Relaxed structures: SnSi3O8

In SnSi3O8, every Sn atom was replaced by Ti, Zr or Hf. Each began in the structure of SnSi3O8, and the atoms and the lattice relaxed within its symmetry.

SnSi3O8 (C2/m), relaxed in PBE (VASP):
{"group": "C2/m", "cell": {"a": 8.666, "b": 5.712, "c": 4.399, "beta": 91.74}, "sites": [["O", "4i", 0.154, 0, 0.6506], ["O", "4i", 0.1585, 0.5, 0.7085], ["O", "8j", 0.1025, 0.2784, 0.2037], ["Si", "2b", 0, 0.5, 0], ["Si", "4f", 0.25, 0.25, 0.5], ["Sn", "2a", 0, 0, 0]]}

TiSi3O8 (C2/m), relaxed in PBE (VASP):
{"group": "C2/m", "cell": {"a": 8.632, "b": 5.56, "c": 4.341, "beta": 90.84}, "sites": [["O", "4i", 0.1552, 0, 0.6678], ["O", "4i", 0.1554, 0.5, 0.7041], ["O", "8j", 0.1004, 0.2675, 0.2], ["Si", "2b", 0, 0.5, 0], ["Si", "4f", 0.25, 0.25, 0.5], ["Ti", "2a", 0, 0, 0]]}

ZrSi3O8 (C2/m), relaxed in PBE (VASP):
{"group": "C2/m", "cell": {"a": 8.643, "b": 5.802, "c": 4.401, "beta": 92.77}, "sites": [["O", "4i", 0.1538, 0, 0.6456], ["O", "4i", 0.1616, 0.5, 0.7196], ["O", "8j", 0.1008, 0.2825, 0.2089], ["Si", "2b", 0, 0.5, 0], ["Si", "4f", 0.25, 0.25, 0.5], ["Zr", "2a", 0, 0, 0]]}

HfSi3O8 (C2/m), relaxed in PBE (VASP):
{"group": "C2/m", "cell": {"a": 8.651, "b": 5.763, "c": 4.392, "beta": 92.35}, "sites": [["Hf", "2a", 0, 0, 0], ["O", "4i", 0.1538, 0, 0.6497], ["O", "4i", 0.1603, 0.5, 0.7163], ["O", "8j", 0.1013, 0.28, 0.2073], ["Si", "2b", 0, 0.5, 0], ["Si", "4f", 0.25, 0.25, 0.5]]}
